Relaxed structures: NbMo2CrC2

In NbMo2CrC2, one Nb atom in 4 was replaced by Ti, Zr or Ta. All runs used one cell of 24 atoms, in which the atoms and the lattice relaxed.

NbMo2CrC2 (P3m1), relaxed in r2SCAN:
{"group": "P3m1", "cell": {"a": 3.029, "c": 9.219}, "sites": [["C", "1a", 0, 0, 0.0115], ["C", "1a", 0, 0, 0.4835], ["Cr", "1c", "2/3", "1/3", 0.3789], ["Mo", "1b", "1/3", "2/3", 0.138], ["Mo", "1b", "1/3", "2/3", 0.6134], ["Nb", "1c", "2/3", "1/3", 0.8747]]}

Ti substituting for Nb in NbMo2CrC2 (P3m1), 1 in 4, relaxed in r2SCAN:
{"group": "P3m1", "cell": {"a": 6.036, "c": 9.212}, "sites": [["C", "1b", "1/3", "2/3", 0.5153], ["C", "1b", "1/3", "2/3", 0.9882], ["C", "3d", 0.3291, 0.1646, 0.991], ["C", "3d", 0.3331, 0.1665, 0.5163], ["Cr", "1a", 0, 0, 0.6218], ["Cr", "3d", 0.5, 0.0001, 0.621], ["Mo", "1c", "2/3", "1/3", 0.3859], ["Mo", "1c", "2/3", "1/3", 0.8622], ["Mo", "3d", 0.166, 0.332, 0.862], ["Mo", "3d", 0.1664, 0.3328, 0.3856], ["Nb", "3d", 0.5002, 0.0004, 0.1253], ["Ti", "1a", 0, 0, 0.1229]]}

Ti substituting for Nb in NbMo2CrC2 (P3m1), 1 in 4, relaxed in PBEsol:
{"group": "P3m1", "cell": {"a": 6.001, "c": 9.155}, "sites": [["C", "1b", "1/3", "2/3", 0.515], ["C", "1b", "1/3", "2/3", 0.9881], ["C", "3d", 0.3292, 0.1646, 0.9909], ["C", "3d", 0.3331, 0.1665, 0.5162], ["Cr", "1a", 0, 0, 0.6219], ["Cr", "3d", 0.0002, 0.5001, 0.6211], ["Mo", "1c", "2/3", "1/3", 0.3862], ["Mo", "1c", "2/3", "1/3", 0.8627], ["Mo", "3d", 0.1661, 0.3321, 0.862], ["Mo", "3d", 0.1664, 0.3328, 0.3859], ["Nb", "3d", 0.5001, 0.0003, 0.1251], ["Ti", "1a", 0, 0, 0.1225]]}

Zr substituting for Nb in NbMo2CrC2 (P3m1), 1 in 4, relaxed in r2SCAN:
{"group": "P3m1", "cell": {"a": 6.077, "c": 9.266}, "sites": [["C", "1b", "1/3", "2/3", 0.5194], ["C", "1b", "1/3", "2/3", 0.9868], ["C", "3d", 0.3342, 0.1671, 0.5167], ["C", "3d", 0.3353, 0.1676, 0.9857], ["Cr", "1a", 0, 0, 0.6217], ["Cr", "3d", 0.5016, 0.0032, 0.6215], ["Mo", "1c", "2/3", "1/3", 0.3848], ["Mo", "1c", "2/3", "1/3", 0.8596], ["Mo", "3d", 0.1662, 0.3325, 0.861], ["Mo", "3d", 0.1684, 0.3367, 0.3907], ["Nb", "3d", 0.5003, 0.0006, 0.1225], ["Zr", "1a", 0, 0, 0.1333]]}

Zr substituting for Nb in NbMo2CrC2 (P3m1), 1 in 4, relaxed in PBEsol:
{"group": "P3m1", "cell": {"a": 6.04, "c": 9.209}, "sites": [["C", "1b", "1/3", "2/3", 0.5195], ["C", "1b", "1/3", "2/3", 0.9868], ["C", "3d", 0.3342, 0.1671, 0.5165], ["C", "3d", 0.335, 0.1675, 0.9857], ["Cr", "1a", 0, 0, 0.6216], ["Cr", "3d", 0.5016, 0.0033, 0.6216], ["Mo", "1c", "2/3", "1/3", 0.3852], ["Mo", "1c", "2/3", "1/3", 0.8598], ["Mo", "3d", 0.1663, 0.3326, 0.861], ["Mo", "3d", 0.1684, 0.3368, 0.3909], ["Nb", "3d", 0.5003, 0.0006, 0.1224], ["Zr", "1a", 0, 0, 0.1328]]}

Ta substituting for Nb in NbMo2CrC2 (P3m1), 1 in 4, relaxed in r2SCAN:
{"group": "P3m1", "cell": {"a": 6.056, "c": 9.215}, "sites": [["C", "1b", "1/3", "2/3", 0.5163], ["C", "1b", "1/3", "2/3", 0.9883], ["C", "3d", 0.3316, 0.1658, 0.9892], ["C", "3d", 0.333, 0.1665, 0.5163], ["Cr", "1a", 0, 0, 0.621], ["Cr", "3d", 0.0004, 0.5002, 0.6208], ["Mo", "1c", "2/3", "1/3", 0.3869], ["Mo", "1c", "2/3", "1/3", 0.8632], ["Mo", "3d", 0.1665, 0.333, 0.3859], ["Mo", "3d", 0.1667, 0.3335, 0.8618], ["Nb", "3d", 0.0001, 0.5001, 0.1253], ["Ta", "1a", 0, 0, 0.1262]]}

Ta substituting for Nb in NbMo2CrC2 (P3m1), 1 in 4, relaxed in PBEsol:
{"group": "P3m1", "cell": {"a": 6.02, "c": 9.161}, "sites": [["C", "1b", "1/3", "2/3", 0.5163], ["C", "1b", "1/3", "2/3", 0.9883], ["C", "3d", 0.3319, 0.1659, 0.9889], ["C", "3d", 0.333, 0.1665, 0.5162], ["Cr", "1a", 0, 0, 0.6212], ["Cr", "3d", 0.0003, 0.5001, 0.621], ["Mo", "1c", "2/3", "1/3", 0.3871], ["Mo", "1c", "2/3", "1/3", 0.863], ["Mo", "3d", 0.1665, 0.3331, 0.3864], ["Mo", "3d", 0.1667, 0.3335, 0.8617], ["Nb", "3d", 0.0001, 0.5, 0.1251], ["Ta", "1a", 0, 0, 0.1263]]}
